Relaxed structures: Ta3Ti2C5

The amount of Nb in Ta3Ti2C5 was varied, by putting it in place of one Ti atom in cells of 30 and 20 atoms. In each cell the atoms and the lattice relaxed.

Ta3Ti2C5 (R-3m), relaxed in PBEsol:
{"group": "R-3m", "cell": {"a": 3.105, "c": 37.925}, "sites": [["C", "3a", 0, 0, 0], ["C", "6c", 0, 0, 0.2008], ["C", "6c", 0, 0, 0.3983], ["Ta", "3b", 0, 0, 0.5], ["Ta", "6c", 0, 0, 0.0984], ["Ti", "6c", 0, 0, 0.3014]]}

Nb substituting for Ti in Ta3Ti2C5 (R-3m), 16.7% Nb, relaxed in r2SCAN:
30
Lattice="4.6964 -2.7114 -0.0004 4.6969 2.7124 -0.0002 -1.5663 0.9043 12.7434" pbc="T T T"
Ti 3.131 -1.808 1.224
Ti 1.566 0.904 1.224
Nb 4.696 0.905 1.224
C 1.583 -0.894 2.511
C 4.696 -0.924 2.511
C 3.113 1.819 2.511
Ta -0.001 0.01 3.784
Ta 3.122 -0.004 3.784
Ta 6.271 -0.004 3.783
C 3.131 -1.808 5.082
C 1.565 0.904 5.082
C 4.696 0.905 5.078
Ta 1.565 -0.904 6.374
Ta 4.697 -0.903 6.373
Ta 3.131 1.809 6.377
C 3.132 0.001 7.673
C 6.261 0.002 7.673
C 4.696 2.711 7.673
Ta 3.13 -1.806 8.973
Ta 1.564 0.904 8.973
Ta 4.698 0.904 8.975
C 1.564 -0.904 10.238
C 4.696 -0.903 10.238
C 3.131 1.808 10.234
Ti 0.008 0.005 11.502
Ti 3.13 -0.009 11.501
Ti 6.253 0.006 11.501
C 3.13 -1.791 12.728
C 1.551 0.897 12.728
C 4.71 0.897 12.728

Nb substituting for Ti in Ta3Ti2C5 (R-3m), 16.7% Nb, relaxed in PBEsol:
30
Lattice="4.6691 -2.6957 -0.001 4.6694 2.6962 -0.0005 -1.5583 0.8997 12.6621" pbc="T T T"
Ti 3.113 -1.797 1.213
Ti 1.556 0.899 1.214
Nb 4.669 0.899 1.212
C 1.574 -0.888 2.483
C 4.669 -0.919 2.482
C 3.094 1.808 2.483
Ta -0.001 0.007 3.755
Ta 3.106 -0.003 3.755
Ta 6.231 -0.003 3.754
C 3.112 -1.797 5.046
C 1.556 0.899 5.046
C 4.668 0.9 5.042
Ta 4.668 -0.897 6.333
Ta 3.112 1.798 6.336
Ta 6.224 1.798 6.333
C 3.112 0.002 7.627
C 6.224 0.001 7.627
C 4.668 2.696 7.627
Ta 3.111 -1.795 8.921
Ta 1.554 0.899 8.921
Ta 4.669 0.899 8.923
C 1.554 -0.898 10.185
C 4.668 -0.897 10.185
C 3.112 1.798 10.182
Ti 0.005 0.005 11.429
Ti 3.111 -0.007 11.429
Ti 6.217 0.005 11.429
C 3.111 -1.779 12.644
C 1.54 0.891 12.645
C 4.682 0.891 12.645

Nb substituting for Ti in Ta3Ti2C5 (R-3m), 25% Nb, relaxed in r2SCAN:
20
Lattice="-3.1341 0 0 1.567 -2.7142 0 1.567 -0.9047 25.5233" pbc="T T T"
Nb 0 -1.809 1.233
C -1.567 -0.905 2.557
Ta 1.567 -2.714 3.833
C 0 -1.809 5.126
Ta -1.567 -0.905 6.42
C 1.567 -2.714 7.719
Ta 0 -1.809 9.018
C -1.567 -0.905 10.277
Ti 1.567 -2.714 11.553
C 0 -1.809 12.767
Ti -1.567 -0.905 13.985
C 1.567 -2.714 15.257
Ta 0 -1.809 16.515
C -1.567 -0.905 17.819
Ta 1.567 -2.714 19.119
C 0 -1.809 20.411
Ta -1.567 -0.905 21.705
C 1.567 -2.714 22.977
Ti 0 -1.809 24.24
C -1.567 -0.905 25.464

Nb substituting for Ti in Ta3Ti2C5 (R-3m), 25% Nb, relaxed in PBEsol:
20
Lattice="-3.1158 0 0 1.5579 -2.6984 0 1.5579 -0.8994 25.3591" pbc="T T T"
Nb 0 -1.799 1.22
C -1.558 -0.899 2.531
Ta 1.558 -2.698 3.808
C 0 -1.799 5.093
Ta -1.558 -0.899 6.379
C 1.558 -2.698 7.675
Ta 0 -1.799 8.969
C -1.558 -0.899 10.227
Ti 1.558 -2.698 11.48
C 0 -1.799 12.686
Ti -1.558 -0.899 13.893
C 1.558 -2.698 15.144
Ta 0 -1.799 16.403
C -1.558 -0.899 17.699
Ta 1.558 -2.698 18.994
C 0 -1.799 20.281
Ta -1.558 -0.899 21.569
C 1.558 -2.698 22.84
Ti 0 -1.799 24.083
C -1.558 -0.899 25.296
